Pd2AgGa (I4/mmm)

This crystal was built from Pt2CuGa (I4/mmm) by replacing Cu by Ag, then replacing Pt by Pd.

Our DFT code relaxed the cell in r2SCAN, with our DFT code's soft PAW datasets, plane waves to 500 eV, Gaussian smearing of 0.1 eV. A copy was also relaxed with the hybrid HSE06 (our DFT code), PBEsol (our DFT code) and the hybrid HSE03+SOC (our DFT code).

Computing times, on virtual CPUs of a shared AMD EPYC server
Method | k-points | One run
r2SCAN (our DFT code) | 13×13×13 | 58 s on 1 CPU
PBEsol (our DFT code) | 13×13×13 | 40 s on 1 CPU
MS2 (GPAW) | 13×13×13 | not given
r2SCAN-L (VASP) | 13×13×13 | not given
HSE06 (our DFT code) | 11×11×11 | 48 s on 8 CPUs
HSE03+SOC (our DFT code) | 11×11×11 | 2 min on 16 CPUs
RPA@r2SCAN (VASP) | n/a | not given
PBEsol+DMFT (w2dynamics) | 16×16×16 | not given
One run is the wall time to compute the 4-atom cell from scratch, at fixed geometry with those k-points, plus any analysis of its bands, orbitals and charges, which differs between methods. The RPA's time for a cell covers about twenty starts of its program, on the primitive cell and several k-meshes, which count as one run. DMFT's k-points and times are for primitive cells, which can have fewer atoms, and one run covers its bands and all the iterations of its loop.

HSE06 tends to make a metal's bands too wide and its moments too large, so a GGA is often nearer to measurement. HSE03+SOC tends to make a metal's bands too wide and its moments too large, so a GGA is often nearer to measurement. HSE03 is the screened hybrid HSE with about the range that was first printed for it, which is shorter than HSE06's. The density of states is a broadened average over interpolated bands, and can be 20% or more from the value at the Fermi level itself.

Property | Method and value
Formation energy (eV/atom) | r2SCAN gives −0.401, HSE06 gives −0.530, PBEsol gives −0.415
Volume per atom (Å³) | r2SCAN gives 15.17, HSE06 gives 15.27, PBEsol gives 14.84, HSE03+SOC gives 15.30
Bulk modulus (GPa) | PBEsol gives 167
Density of states at E_F (states/eV per atom) | r2SCAN gives 0.24, HSE06 gives 0.20, PBEsol gives 0.24, HSE03+SOC gives 0.22
Shear modulus (GPa) | PBEsol gives 25
Highest phonon at Γ (cm⁻¹) | r2SCAN gives 207, HSE06 gives 206, PBEsol gives 216

It has no band gap in r2SCAN, and the states at the Fermi level are mainly Ga p and Pd d. It has none in HSE06 or HSE03+SOC either. Dynamical mean-field theory (PBEsol+DMFT in w2dynamics; U = 5.1 eV and J = 0.7 eV on Pd d) describes the paramagnet at 600 K. Such results depend on U and J. The paramagnet is a Fermi liquid. It has a mass enhancement of 1.0 and no large unscreened d moment.

At 0 K, r2SCAN finds no imaginary vibration at the zone centre, though the machine-learned potential PET-OMat-S finds it unstable, with imaginary vibration in a supercell of 32 atoms (down to 25i cm⁻¹). The RPA's numerical error is about 5 meV per atom in a crystal with a clear gap and 15 in one without, or at times three times that, so it doesn't resolve smaller differences. In RPA@r2SCAN (VASP), at the r2SCAN geometry, this crystal's formation energy from the elements is −0.426 eV/atom.

data_Pd2AgGa
_symmetry_space_group_name_H-M 'I4/mmm'
_symmetry_Int_Tables_number 139
_cell_length_a 4.131
_cell_length_b 4.131
_cell_length_c 7.111
_cell_angle_alpha 90
_cell_angle_beta 90
_cell_angle_gamma 90
loop_
_atom_site_label
_atom_site_fract_x
_atom_site_fract_y
_atom_site_fract_z
Ag1 0 0 0
Ga1 0 0 0.5
Pd1 0 0.5 0.25